Relaxed structures: PtNi6AgAl8

One point defect at a time was put into PtNi6AgAl8: Ni vacancy (site 2 of 3); Ag-on-Ni antisite (site 3 of 3). The perfect cell has 32 atoms. Its lattice was held, and the atoms relaxed.

A neutral Ni vacancy (site 2 of 3) in PtNi6AgAl8 (Cmmm), 32-atom cell, relaxed in r2SCAN:
31
Lattice="0 0 -5.7258 5.8027 0 0 2.9014 -12.1265 2.8629" pbc="T T T"
Ni 2.901 -3.233 -4.294
Ni 5.803 -3.165 -4.294
Pt 5.803 -0.261 -4.294
Al 4.403 -7.452 -2.903
Al 7.202 -7.452 -2.903
Al 1.424 -4.681 -2.903
Al 4.379 -4.681 -2.903
Al 4.276 -10.296 -2.814
Al 7.329 -10.296 -2.814
Al 1.418 -1.825 -2.818
Al 4.385 -1.825 -2.818
Ag 5.803 -12.115 -1.431
Ni 5.803 -8.897 -1.431
Ni 2.901 -8.758 -1.431
Ni 2.901 -6.051 -1.431
Ni 5.803 -6.078 -1.431
Ni 5.803 -3.345 -1.431
Ni 2.901 -3.246 -1.431
Al 4.276 -10.296 -0.048
Al 7.329 -10.296 -0.048
Al 4.403 -7.452 0.04
Al 7.202 -7.452 0.04
Al 1.424 -4.681 0.04
Al 4.379 -4.681 0.04
Al 1.418 -1.825 -0.045
Al 4.385 -1.825 -0.045
Ag 5.803 -12.048 1.431
Pt 2.901 -11.911 1.431
Ni 5.803 -9.038 1.431
Ni 2.901 -8.843 1.431
Ni 2.901 -6.074 1.431

A neutral Ni vacancy (site 2 of 3) in PtNi6AgAl8 (Cmmm), 32-atom cell, relaxed in PBEsol:
31
Lattice="0 0 -5.7252 5.7952 0 0 2.8976 -12.0969 2.8626" pbc="T T T"
Ni 2.898 -3.22 -4.294
Ni 5.795 -3.142 -4.294
Pt 5.795 -0.245 -4.294
Al 4.398 -7.436 -2.905
Al 7.192 -7.436 -2.905
Al 1.419 -4.668 -2.905
Al 4.377 -4.668 -2.905
Al 4.273 -10.283 -2.813
Al 7.317 -10.283 -2.813
Al 1.423 -1.809 -2.816
Al 4.372 -1.809 -2.816
Ag 5.795 -12.093 -1.431
Ni 5.795 -8.877 -1.431
Ni 2.898 -8.743 -1.431
Ni 5.795 -6.063 -1.431
Ni 2.898 -6.036 -1.431
Ni 5.795 -3.327 -1.431
Ni 2.898 -3.243 -1.431
Al 4.273 -10.283 -0.049
Al 7.317 -10.283 -0.049
Al 4.398 -7.436 0.042
Al 7.192 -7.436 0.042
Al 1.419 -4.668 0.042
Al 4.377 -4.668 0.042
Al 1.423 -1.809 -0.047
Al 4.372 -1.809 -0.047
Ag 5.795 -12.004 1.431
Pt 2.898 -11.909 1.431
Ni 5.795 -9.025 1.431
Ni 2.898 -8.83 1.431
Ni 2.898 -6.058 1.431

A neutral Ag-on-Ni antisite (site 3 of 3) in PtNi6AgAl8 (Cmmm), 32-atom cell, relaxed in r2SCAN:
32
Lattice="0 0 -5.7258 5.8027 0 0 2.9014 -12.1265 2.8629" pbc="T T T"
Ni 2.901 -6.049 -4.294
Ni 5.803 -6.034 -4.294
Ni 2.901 -3.159 -4.294
Ni 5.803 -3.205 -4.294
Pt 5.803 -0.265 -4.294
Ag 2.901 -0.026 -4.294
Al 1.458 -4.621 -2.877
Al 4.345 -4.621 -2.877
Al 4.238 -10.387 -2.77
Al 7.367 -10.387 -2.77
Al 4.321 -7.419 -2.83
Al 7.285 -7.419 -2.83
Al 1.409 -1.823 -2.823
Al 4.394 -1.823 -2.823
Ni 5.803 -8.952 -1.431
Ni 2.901 -8.806 -1.431
Ni 5.803 -6.055 -1.431
Ni 2.901 -5.99 -1.431
Ni 5.803 -3.299 -1.431
Ni 2.901 -3.188 -1.431
Ag 2.901 0 -1.431
Al 4.238 -10.387 -0.093
Al 7.367 -10.387 -0.093
Al 4.321 -7.419 -0.033
Al 7.285 -7.419 -0.033
Al 1.458 -4.621 0.014
Al 4.345 -4.621 0.014
Al 1.409 -1.823 -0.039
Al 4.394 -1.823 -0.039
Pt 2.901 -11.962 1.431
Ag 5.803 -8.998 1.431
Ni 2.901 -8.909 1.431

A neutral Ag-on-Ni antisite (site 3 of 3) in PtNi6AgAl8 (Cmmm), 32-atom cell, relaxed in PBEsol:
32
Lattice="0 0 -5.7252 5.7952 0 0 2.8976 -12.0969 2.8626" pbc="T T T"
Ni 2.898 -6.033 -4.294
Ni 5.795 -6.024 -4.294
Ni 5.795 -3.185 -4.294
Ni 2.898 -3.148 -4.294
Pt 5.795 -0.251 -4.294
Ag 2.898 -0.03 -4.294
Al 1.453 -4.606 -2.878
Al 4.342 -4.606 -2.878
Al 4.238 -10.372 -2.773
Al 7.352 -10.372 -2.773
Al 4.314 -7.405 -2.83
Al 7.276 -7.405 -2.83
Al 1.414 -1.807 -2.823
Al 4.381 -1.807 -2.823
Ni 5.795 -8.932 -1.431
Ni 2.898 -8.795 -1.431
Ni 2.898 -5.973 -1.431
Ni 5.795 -6.039 -1.431
Ni 5.795 -3.278 -1.431
Ni 2.898 -3.183 -1.431
Al 4.238 -10.372 -0.09
Al 7.352 -10.372 -0.09
Al 4.314 -7.405 -0.033
Al 7.276 -7.405 -0.033
Al 1.453 -4.606 0.015
Al 4.342 -4.606 0.015
Al 1.414 -1.807 -0.04
Al 4.381 -1.807 -0.04
Ag 5.795 -12.085 1.431
Pt 2.898 -11.958 1.431
Ag 5.795 -8.977 1.431
Ni 2.898 -8.896 1.431
